Relaxed structures: MgZnGa2Al2O8

One point defect at a time was put into MgZnGa2Al2O8: O vacancy (next to 1 Al, 2 Ga and 1 Mg); Ga-on-Al antisite; H interstitial. The perfect cell has 28 atoms. Its lattice was held, and the atoms relaxed.

MgZnGa2Al2O8 (Imm2), relaxed in HSE06 (VASP):
{"group": "Imm2", "cell": {"a": 5.768, "b": 5.847, "c": 8.235}, "sites": [["Al", "4c", 0.2487, 0, 0.2494], ["Ga", "4d", 0, 0.2491, 0.0005], ["Mg", "2b", 0, 0.5, 0.3746], ["O", "4c", 0.2291, 0.5, 0.9818], ["O", "4c", 0.2303, 0, 0.0175], ["O", "4d", 0, 0.2199, 0.2419], ["O", "4d", 0, 0.2813, 0.7587], ["Zn", "2a", 0, 0, 0.6259]]}

A neutral O vacancy (next to 1 Al, 2 Ga and 1 Mg) in MgZnGa2Al2O8 (Imm2), 28-atom cell, relaxed in HSE06 (VASP):
27
Lattice="0 5.7679 0 5.8465 0 0 0 0 -8.2347" pbc="T T T"
O 1.264 1.437 -8.167
O 4.583 1.437 -8.167
Al 0 2.911 -8.201
Zn 2.923 4.278 -7.18
O 0 2.85 -6.327
Ga 1.376 1.366 -6.146
Ga 4.471 1.366 -6.146
O 2.923 0.083 -6.006
O 2.923 2.689 -6.039
Mg 0 4.439 -5.182
O 1.654 1.441 -4.154
O 4.192 1.441 -4.154
Al 2.923 2.882 -4.143
O 1.634 4.323 -4.058
O 4.213 4.323 -4.058
Al 2.923 5.759 -4.101
Zn 0 1.472 -3.108
O 2.923 2.995 -2.195
O 2.923 5.645 -2.193
Ga 1.472 4.314 -2.076
Ga 4.375 4.314 -2.076
O 0 5.646 -1.956
O 0 3.013 -1.888
Mg 2.923 1.433 -1.012
Al 0 0.047 -0.111
O 1.271 4.368 -0.061
O 4.575 4.368 -0.061

A neutral O vacancy (next to 1 Al, 2 Ga and 1 Mg) in MgZnGa2Al2O8 (Imm2), 28-atom cell, relaxed in PBEsol (Quantum ESPRESSO):
27
Lattice="0 5.7756 0 5.8529 0 0 0 0 -8.246" pbc="T T T"
O 1.267 1.441 -8.179
O 4.586 1.441 -8.179
Al 0 2.913 -8.211
Zn 2.926 4.279 -7.192
O 0 2.859 -6.33
Ga 1.374 1.368 -6.155
Ga 4.479 1.368 -6.155
O 2.926 2.694 -6.054
O 2.926 0.074 -6.02
Mg 0 4.461 -5.196
O 1.651 1.441 -4.155
O 4.202 1.441 -4.155
Al 2.926 2.889 -4.149
O 1.632 4.329 -4.068
O 4.22 4.329 -4.068
Al 2.926 5.764 -4.106
Zn 0 1.473 -3.115
O 2.926 2.994 -2.2
O 2.926 5.655 -2.194
Ga 1.473 4.319 -2.081
Ga 4.38 4.319 -2.081
O 0 5.66 -1.962
O 0 3.008 -1.895
Mg 2.926 1.435 -1.008
Al 0 0.047 -0.103
O 1.278 4.372 -0.054
O 4.575 4.372 -0.054

A neutral O vacancy (next to 1 Al, 2 Ga and 1 Mg) in MgZnGa2Al2O8 (Imm2), 28-atom cell, relaxed in r2SCAN (VASP):
27
Lattice="0 5.7653 0 5.8451 0 0 0 0 -8.2326" pbc="T T T"
O 1.264 1.439 -8.169
O 4.582 1.439 -8.169
Al 0 2.911 -8.198
Zn 2.923 4.271 -7.183
O 0 2.856 -6.325
Ga 1.369 1.36 -6.145
Ga 4.476 1.36 -6.145
O 2.923 0.074 -6.005
O 2.923 2.687 -6.04
Mg 0 4.434 -5.174
O 1.653 1.439 -4.149
O 4.192 1.439 -4.149
Al 2.923 2.88 -4.143
O 1.634 4.321 -4.059
O 4.211 4.321 -4.059
Al 2.923 5.756 -4.099
Zn 0 1.474 -3.107
O 2.923 2.989 -2.196
O 2.923 5.648 -2.192
Ga 1.472 4.314 -2.075
Ga 4.373 4.314 -2.075
O 0 5.649 -1.958
O 0 3.008 -1.887
Mg 2.923 1.434 -1.007
Al 0 0.052 -0.112
O 1.271 4.369 -0.058
O 4.574 4.369 -0.058

A neutral Ga-on-Al antisite in MgZnGa2Al2O8 (Imm2), 28-atom cell, relaxed in HSE06 (VASP):
28
Lattice="0 5.7679 0 5.8465 0 0 0 0 -8.2347" pbc="T T T"
Al 0 0.007 -8.229
O 1.314 1.399 -8.152
O 4.532 1.399 -8.152
Ga 0 2.879 -8.23
Zn 2.923 4.327 -7.199
O 0 0.097 -6.316
O 0 2.744 -6.255
Ga 1.459 1.425 -6.167
Ga 4.387 1.425 -6.167
O 2.923 0.112 -6.013
O 2.923 2.758 -6.027
Mg 0 4.325 -5.125
O 1.65 1.439 -4.185
O 4.197 1.439 -4.185
Al 2.923 2.892 -4.112
O 1.643 4.329 -4.054
O 4.204 4.329 -4.054
Al 2.923 5.76 -4.113
Zn 0 1.441 -3.114
O 2.923 3.003 -2.202
O 2.923 5.663 -2.217
Ga 1.47 4.342 -2.076
Ga 4.376 4.342 -2.076
O 0 3.031 -1.975
O 0 5.663 -1.913
Mg 2.923 1.438 -1.037
O 1.308 4.37 -0.088
O 4.539 4.37 -0.088

A neutral Ga-on-Al antisite in MgZnGa2Al2O8 (Imm2), 28-atom cell, relaxed in PBEsol (Quantum ESPRESSO):
28
Lattice="0 5.7756 0 5.8529 0 0 0 0 -8.246" pbc="T T T"
Al 0 0.009 -8.238
O 1.318 1.4 -8.164
O 4.535 1.4 -8.164
Ga 0 2.881 -8.241
Zn 2.926 4.331 -7.212
O 0 0.093 -6.323
O 0 2.752 -6.262
Ga 1.46 1.427 -6.177
Ga 4.393 1.427 -6.177
O 2.926 0.105 -6.027
O 2.926 2.769 -6.04
Mg 0 4.332 -5.127
O 1.646 1.441 -4.187
O 4.207 1.441 -4.187
Al 2.926 2.898 -4.117
O 1.643 4.335 -4.062
O 4.21 4.335 -4.062
Al 2.926 5.766 -4.117
Zn 0 1.441 -3.123
O 2.926 3.004 -2.204
O 2.926 5.675 -2.217
Ga 1.473 4.348 -2.078
Ga 4.38 4.348 -2.078
O 0 3.027 -1.983
O 0 5.678 -1.92
Mg 2.926 1.443 -1.035
O 1.316 4.376 -0.084
O 4.537 4.376 -0.084

A neutral Ga-on-Al antisite in MgZnGa2Al2O8 (Imm2), 28-atom cell, relaxed in r2SCAN (VASP):
28
Lattice="0 5.7653 0 5.8451 0 0 0 0 -8.2326" pbc="T T T"
Al 0 0.008 -8.226
O 1.316 1.396 -8.152
O 4.529 1.396 -8.152
Ga 0 2.878 -8.229
Zn 2.923 4.327 -7.199
O 0 0.094 -6.314
O 0 2.75 -6.251
Ga 1.459 1.428 -6.167
Ga 4.386 1.428 -6.167
O 2.923 0.109 -6.012
O 2.923 2.764 -6.026
Mg 0 4.326 -5.12
O 1.649 1.439 -4.182
O 4.197 1.439 -4.182
Al 2.923 2.891 -4.111
O 1.642 4.327 -4.056
O 4.203 4.327 -4.056
Al 2.923 5.757 -4.112
Zn 0 1.435 -3.117
O 2.923 2.995 -2.201
O 2.923 5.664 -2.216
Ga 1.471 4.337 -2.075
Ga 4.374 4.337 -2.075
O 0 3.021 -1.978
O 0 5.663 -1.913
Mg 2.923 1.437 -1.035
O 1.31 4.37 -0.085
O 4.535 4.37 -0.085

A neutral H interstitial in MgZnGa2Al2O8 (Imm2), 28-atom cell, spin-polarized, relaxed in HSE06 (VASP):
29
Lattice="0 5.7679 0 5.8465 0 0 0 0 -8.2347" pbc="T T T"
O 1.275 1.457 -8.201
O 4.568 1.457 -8.201
Zn 2.922 4.378 -7.217
O 5.845 2.802 -6.355
O 5.845 0.147 -6.343
Ga 1.452 1.472 -6.209
Ga 4.392 1.472 -6.209
O 2.922 0.15 -6.059
O 2.922 2.789 -6.02
Mg 5.845 4.356 -5.173
O 1.642 1.455 -4.218
O 4.201 1.455 -4.218
Al 2.922 0.008 -4.145
Al 2.922 2.908 -4.138
O 1.634 4.345 -4.084
O 4.209 4.345 -4.084
Zn 5.845 1.461 -3.132
O 2.922 3.005 -2.255
O 2.922 5.655 -2.242
Ga 1.461 4.341 -2.098
Ga 4.382 4.341 -2.098
O 5.845 5.668 -1.955
O 5.845 3.022 -1.938
Mg 2.922 1.423 -1.083
O 1.257 4.379 -0.103
O 4.586 4.379 -0.103
Al 5.845 0.041 -0.03
Al 5.845 2.907 -0.026
H 2.922 2.994 -0.004

A neutral H interstitial in MgZnGa2Al2O8 (Imm2), 28-atom cell, spin-polarized, relaxed in PBEsol (Quantum ESPRESSO):
29
Lattice="0 5.7756 0 5.8529 0 0 0 0 -8.246" pbc="T T T"
O 1.278 1.464 -8.215
O 4.572 1.464 -8.215
H 2.925 3.017 -8.229
Zn 2.925 4.363 -7.243
O 5.851 0.143 -6.351
O 5.851 2.81 -6.362
Ga 1.453 1.47 -6.219
Ga 4.397 1.47 -6.219
O 2.925 0.128 -6.081
O 2.925 2.792 -6.024
Mg 5.851 4.362 -5.175
Al 2.925 0 -4.153
O 1.639 1.451 -4.221
O 4.21 1.451 -4.221
Al 2.925 2.909 -4.137
O 1.635 4.347 -4.091
O 4.215 4.347 -4.091
Zn 5.851 1.464 -3.143
O 2.925 3.006 -2.253
O 2.925 5.668 -2.243
Ga 1.464 4.349 -2.101
Ga 4.386 4.349 -2.101
O 5.851 5.687 -1.964
O 5.851 3.02 -1.947
Mg 2.925 1.431 -1.074
O 1.257 4.394 -0.103
O 4.593 4.394 -0.103
Al 5.851 0.051 -0.032
Al 5.851 2.914 -0.025

A neutral H interstitial in MgZnGa2Al2O8 (Imm2), 28-atom cell, spin-polarized, relaxed in r2SCAN (VASP):
29
Lattice="0 5.7653 0 5.8451 0 0 0 0 -8.2326" pbc="T T T"
O 1.274 1.458 -8.202
O 4.568 1.458 -8.202
H 2.921 3.001 -8.222
Zn 2.921 4.361 -7.225
O 5.843 2.806 -6.353
O 5.843 0.141 -6.341
Ga 1.451 1.468 -6.208
Ga 4.391 1.468 -6.208
O 2.921 0.136 -6.064
O 2.921 2.789 -6.014
Mg 5.843 4.353 -5.169
O 1.641 1.451 -4.215
O 4.201 1.451 -4.215
Al 2.921 0.005 -4.145
Al 2.921 2.905 -4.134
O 1.634 4.342 -4.086
O 4.208 4.342 -4.086
Zn 5.843 1.462 -3.137
O 2.921 3 -2.255
O 2.921 5.66 -2.241
Ga 1.461 4.341 -2.098
Ga 4.381 4.341 -2.098
O 5.843 5.674 -1.957
O 5.843 3.016 -1.939
Mg 2.921 1.429 -1.075
O 1.254 4.383 -0.102
O 4.588 4.383 -0.102
Al 5.843 0.046 -0.032
Al 5.843 2.907 -0.026
